Relaxed structures: HfZrSi2O8

The amount of B in HfZrSi2O8 was varied, by putting it in place of one Si atom (site 2 of 2) in cells of 36 and 24 atoms. In each cell the atoms and the lattice relaxed.

B substituting for Si (site 2 of 2) in HfZrSi2O8 (I-4m2), 16.7% B, spin-polarized, relaxed in PBE (VASP):
{"group": "I-4m2", "cell": {"a": 6.633, "c": 17.854}, "sites": [["B", "2d", 0, 0.5, 0.75], ["Hf", "2c", 0, 0.5, 0.25], ["Hf", "4f", 0, 0.5, 0.5877], ["O", "8i", 0, 0.1853, 0.5615], ["O", "8i", 0, 0.1858, 0.8925], ["O", "8i", 0, 0.1861, 0.2268], ["O", "8i", 0, 0.3156, 0.0223], ["O", "8i", 0, 0.3162, 0.3559], ["O", "8i", 0, 0.3277, 0.6958], ["Si", "2b", 0, 0, 0.5], ["Si", "4e", 0, 0, 0.1672], ["Si", "4f", 0, 0.5, 0.0826], ["Zr", "2a", 0, 0, 0], ["Zr", "4e", 0, 0, 0.331]]}

B substituting for Si (site 2 of 2) in HfZrSi2O8 (I-4m2), 25% B, spin-polarized, relaxed in PBE (VASP):
{"group": "P-4m2", "cell": {"a": 6.622, "c": 5.92}, "sites": [["B", "1d", 0, 0, 0.5], ["Hf", "1a", 0, 0, 0], ["Hf", "1c", 0.5, 0.5, 0.5], ["O", "4j", 0, 0.1725, 0.3373], ["O", "4j", 0, 0.3143, 0.9393], ["O", "4k", 0.1862, 0.5, 0.5764], ["O", "4k", 0.3156, 0.5, 0.1834], ["Si", "1b", 0.5, 0.5, 0], ["Si", "2g", 0, 0.5, 0.7578], ["Zr", "2g", 0, 0.5, 0.2631]]}
